Relaxed structures: Ir3Pt2Ni

In Ir3Pt2Ni, a fraction x of the Ni atoms was replaced by Pd. Every composition used one cell of 12 atoms with 2 of these sites, and the atoms and the lattice relaxed.

Ir3Pt2Ni (P-1), relaxed in r2SCAN:
{"group": "P-1", "cell": {"a": 2.725, "b": 5.402, "c": 6.034, "alpha": 103.15, "beta": 103.04, "gamma": 90.02}, "sites": [["Ir", "1c", 0, 0.5, 0], ["Ir", "2i", 0.3367, 0.6628, 0.6732], ["Ni", "1a", 0, 0, 0], ["Pt", "2i", 0.3376, 0.1616, 0.6753]]}

Ir3Pt2Ni (P-1), relaxed in PBEsol:
{"group": "P-1", "cell": {"a": 2.713, "b": 5.379, "c": 6.006, "alpha": 103.05, "beta": 103.05, "gamma": 90.0}, "sites": [["Ir", "1c", 0, 0.5, 0], ["Ir", "2i", 0.336, 0.6629, 0.6721], ["Ni", "1a", 0, 0, 0], ["Pt", "2i", 0.3377, 0.1619, 0.6751]]}

Ir3Pt2Ni (P-1), relaxed in r2SCAN+rVV10:
{"group": "P-1", "cell": {"a": 2.716, "b": 5.385, "c": 6.013, "alpha": 103.14, "beta": 103.04, "gamma": 90.02}, "sites": [["Ir", "1c", 0, 0.5, 0], ["Ir", "2i", 0.3366, 0.6633, 0.6731], ["Ni", "1a", 0, 0, 0], ["Pt", "2i", 0.3377, 0.1617, 0.6753]]}

Ir3Pt2Ni (P-1), relaxed in HSE06:
{"group": "P-1", "cell": {"a": 2.711, "b": 5.387, "c": 6.016, "alpha": 103.48, "beta": 102.99, "gamma": 90.06}, "sites": [["Ir", "1c", 0, 0.5, 0], ["Ir", "2i", 0.338, 0.6637, 0.6751], ["Ni", "1a", 0, 0, 0], ["Pt", "2i", 0.3365, 0.1632, 0.6733]]}

Ir6Pt4NiPd (P-1), relaxed in PBEsol:
{"group": "P-1", "cell": {"a": 5.444, "b": 6.064, "c": 6.066, "alpha": 72.39, "beta": 77.04, "gamma": 63.36}, "sites": [["Ir", "2i", 0.1643, 0.3407, 0.669], ["Ir", "2i", 0.2537, 0.4919, 0.9999], ["Ir", "2i", 0.3392, 0.6606, 0.3297], ["Ni", "1d", 0.5, 0, 0], ["Pd", "1a", 0, 0, 0], ["Pt", "2i", 0.0867, 0.1644, 0.3313], ["Pt", "2i", 0.4169, 0.8343, 0.6708]]}

Ir6Pt4NiPd (P-1), relaxed in r2SCAN+rVV10:
{"group": "P-1", "cell": {"a": 5.45, "b": 6.071, "c": 6.076, "alpha": 72.36, "beta": 77.05, "gamma": 63.38}, "sites": [["Ir", "2i", 0.1642, 0.3408, 0.6694], ["Ir", "2i", 0.2542, 0.4908, 0.9999], ["Ir", "2i", 0.3397, 0.6604, 0.3292], ["Ni", "1d", 0.5, 0, 0], ["Pd", "1a", 0, 0, 0], ["Pt", "2i", 0.0867, 0.1642, 0.3315], ["Pt", "2i", 0.4168, 0.8345, 0.6711]]}

Ir6Pt4NiPd (P-1), relaxed in HSE06:
{"group": "P-1", "cell": {"a": 5.441, "b": 6.068, "c": 6.074, "alpha": 72.23, "beta": 77.08, "gamma": 63.43}, "sites": [["Ir", "2i", 0.1638, 0.3418, 0.6693], ["Ir", "2i", 0.255, 0.4886, 0.9998], ["Ir", "2i", 0.341, 0.6587, 0.3285], ["Ni", "1d", 0.5, 0, 0], ["Pd", "1a", 0, 0, 0], ["Pt", "2i", 0.0856, 0.1646, 0.3323], ["Pt", "2i", 0.417, 0.8337, 0.6707]]}

Ir3Pt2Pd (P-1), relaxed in r2SCAN:
{"group": "P-1", "cell": {"a": 2.746, "b": 5.51, "c": 6.128, "alpha": 103.18, "beta": 102.93, "gamma": 90.02}, "sites": [["Ir", "1c", 0, 0.5, 0], ["Ir", "2i", 0.3339, 0.6554, 0.6679], ["Pd", "1a", 0, 0, 0], ["Pt", "2i", 0.3324, 0.1678, 0.6649]]}

Ir3Pt2Pd (started in P-1), relaxed in PBEsol:
{"group": "C2/m", "cell": {"a": 11.893, "b": 2.734, "c": 5.476, "beta": 103.48}, "sites": [["Ir", "2c", 0, 0, 0.5], ["Ir", "4i", 0.1661, 0.5, 0.3432], ["Pd", "2a", 0, 0, 0], ["Pt", "4i", 0.1674, 0.5, 0.8321]]}

Ir3Pt2Pd (P-1), relaxed in r2SCAN+rVV10:
{"group": "P-1", "cell": {"a": 2.738, "b": 5.487, "c": 6.109, "alpha": 103.16, "beta": 102.93, "gamma": 90.01}, "sites": [["Ir", "1c", 0, 0.5, 0], ["Ir", "2i", 0.3339, 0.6561, 0.6678], ["Pd", "1a", 0, 0, 0], ["Pt", "2i", 0.3325, 0.1677, 0.6651]]}

Ir3Pt2Pd (P-1), relaxed in HSE06:
{"group": "P-1", "cell": {"a": 2.735, "b": 5.491, "c": 6.097, "alpha": 103.27, "beta": 102.92, "gamma": 90.07}, "sites": [["Ir", "1c", 0, 0.5, 0], ["Ir", "2i", 0.3339, 0.6539, 0.6674], ["Pd", "1a", 0, 0, 0], ["Pt", "2i", 0.3326, 0.1683, 0.6651]]}
